Relaxed structures: In6AlP7

Biaxial strain was applied to In6AlP7 in the (001) plane. Positive strain is tensile. The atoms and the rest of the lattice relaxed, so that the only stress is the imposed one.

In6AlP7 (I-4m2), +1.5% biaxial strain in the (001) plane, relaxed in LDA (VASP):
{"group": "I-4m2", "cell": {"a": 4.148, "c": 39.666}, "sites": [["Al", "2b", 0, 0, 0.5], ["In", "4e", 0, 0, 0.0675], ["In", "4e", 0, 0, 0.2135], ["In", "4e", 0, 0, 0.3595], ["P", "2c", 0, 0.5, 0.25], ["P", "4f", 0, 0.5, 0.104], ["P", "4f", 0, 0.5, 0.5306], ["P", "4f", 0, 0.5, 0.677]]}

In6AlP7 (I-4m2), +3% biaxial strain in the (001) plane, relaxed in LDA (VASP):
{"group": "I-4m2", "cell": {"a": 4.21, "c": 38.946}, "sites": [["Al", "2b", 0, 0, 0.5], ["In", "4e", 0, 0, 0.0673], ["In", "4e", 0, 0, 0.2135], ["In", "4e", 0, 0, 0.3596], ["P", "2c", 0, 0.5, 0.25], ["P", "4f", 0, 0.5, 0.1039], ["P", "4f", 0, 0.5, 0.5304], ["P", "4f", 0, 0.5, 0.6769]]}

In6AlP7 (I-4m2), +4.5% biaxial strain in the (001) plane, relaxed in LDA (VASP):
{"group": "I-4m2", "cell": {"a": 4.271, "c": 38.2}, "sites": [["Al", "2b", 0, 0, 0.5], ["In", "4e", 0, 0, 0.0671], ["In", "4e", 0, 0, 0.2134], ["In", "4e", 0, 0, 0.3597], ["P", "2c", 0, 0.5, 0.25], ["P", "4f", 0, 0.5, 0.1037], ["P", "4f", 0, 0.5, 0.5302], ["P", "4f", 0, 0.5, 0.6768]]}

In6AlP7 (I-4m2), +4.5% biaxial strain in the (001) plane, other dimensions held, relaxed in LDA (VASP):
{"group": "I-4m2", "cell": {"a": 4.271, "c": 40.361}, "sites": [["Al", "2b", 0, 0, 0.5], ["In", "4e", 0, 0, 0.0676], ["In", "4e", 0, 0, 0.2135], ["In", "4e", 0, 0, 0.3594], ["P", "2c", 0, 0.5, 0.25], ["P", "4f", 0, 0.5, 0.1041], ["P", "4f", 0, 0.5, 0.5308], ["P", "4f", 0, 0.5, 0.677]]}
